Crystal record: NbW2MoS8 (Pmm2)

This crystal was built from W3MoS8 (Pmm2; itself made from WS2 by substitution) by replacing 33.3% of the W by Nb in an ordered pattern.

How was it computed?
rev-vdW-DF2: plane-wave DFT (VASP), gave the structure

Computing times, on virtual CPUs of a shared server
Method | k-points | One run
rev-vdW-DF2 (VASP) | 9×3×5 | not given
r2SCAN (Quantum ESPRESSO) | 9×3×5 | 7.4 min on 8 CPUs
One run is the wall time to compute the 12-atom cell from scratch, at fixed geometry with those k-points, plus any analysis of its bands, orbitals and charges, which differs between methods.

The density of states is a broadened average over interpolated bands, and can be 20% or more from the value at the Fermi level itself. The orbitals' densities at the program's own Fermi level add up to more than the rev-vdW-DF2 density of states. Two such values in three are over 10% too low, and some by half. The formation energy's elemental references include the S8 molecule.

What does the calculation predict?
Formation energy (eV/atom): rev-vdW-DF2 gives −1.043
Volume per atom (Å³): rev-vdW-DF2 gives 18.16
Density of states within 0.4 eV of E_F (states/eV per atom): rev-vdW-DF2 gives 0.23

It has no band gap in rev-vdW-DF2, and the states at the Fermi level are mainly W d, Nb d and S p.

Where are the atoms?
The crystal is orthorhombic (Pmm2). Its primitive cell in POSCAR format:
NbW2MoS8
1.0
-3.2083 0 0
0 12.2074 0
0 0 -5.5645
S Mo Nb W
8 1 1 2
Direct
0 0.3725 0.3332
0.5 0.869 0.1621
0 0.6275 0.3332
0.5 0.131 0.1621
0.5 0.3724 0.834
0 0.8721 0.6709
0.5 0.6276 0.834
0 0.1279 0.6709
0 0.5 0.6678
0 0 0.3286
0.5 0.5 0.1657
0.5 0 0.8375